PbBi2O4 (C2/m)

PbBi2O4 was derived from CdBi2O4 (C2/m) by replacing Cd by Pb.

Method
We optimised the atoms and lattice with plane-wave HSE06 in our DFT code, keeping the symmetry. For comparison we relaxed it with r2SCAN (our DFT code) and the machine-learned potential MACE-MPA-0.

Computing times, on virtual CPUs of a shared AMD EPYC server
Method | k-points | One run
HSE06 (our DFT code) | 8×8×8 | 44 s on 8 CPUs
r2SCAN (our DFT code) | 8×8×8 | 82 s on 1 CPU
r2SCAN+rVV10 (our DFT code) | 8×8×8 | 42 s on 1 CPU
TASK (GPAW) | 8×8×8 | not given
HISS (our DFT code) | 5×5×5 | 52 s on 2 CPUs
MACE-MPA-0 | n/a | under 1 s on 1 CPU
One run is the wall time to compute the 7-atom cell from scratch, at fixed geometry with those k-points, plus any analysis of its bands, orbitals and charges, which differs between methods. Semilocal runs correct the energies, forces and stresses of HISS (our DFT code) for a coarse k-mesh, and a single run's time leaves them out.

A machine-learned potential finds that this structure, once disturbed, distorts and gains at least 41 meV per atom. Spin-orbit coupling is left out of the properties listed below, though the crystal holds Bi and Pb.

Structure
The crystal is monoclinic (C2/m). Its primitive cell in JSON:
{"lattice_angstrom": [[0.0, -3.4354, 0.0], [-6.5353, 1.7177, -0.1667], [-3.0949, 1.7177, -5.9992]], "species": ["O", "O", "O", "O", "Pb", "Bi", "Bi"], "fractional": [[0.846, 0.1071, 0.585], [0.154, 0.8929, 0.415], [0.6665, 0.2487, 0.0844], [0.3335, 0.7513, 0.9156], [0.0, 0.0, 0.0], [0.7157, 0.7405, 0.691], [0.2843, 0.2595, 0.309]]}

Properties
Band gap (eV): HSE06 gives 2.12, r2SCAN gives 1.49
Formation energy (eV/atom): HSE06 gives −0.914, r2SCAN gives −1.101, MACE-MPA-0 gives −1.231
Volume per atom (Å³): HSE06 gives 18.99, r2SCAN gives 18.16, MACE-MPA-0 gives 19.54
Bulk modulus (GPa): MACE-MPA-0 gives 42
Harmonic-mean electron mass (m_e): HSE06 gives 0.587, r2SCAN gives 0.603
Harmonic-mean hole mass (m_e): HSE06 gives 0.71, r2SCAN gives 0.66

In HSE06 the gap is indirect.

Stability
At 0 K, PBEsol in our DFT code finds it unstable, with imaginary vibration at the zone centre (down to 43i cm⁻¹).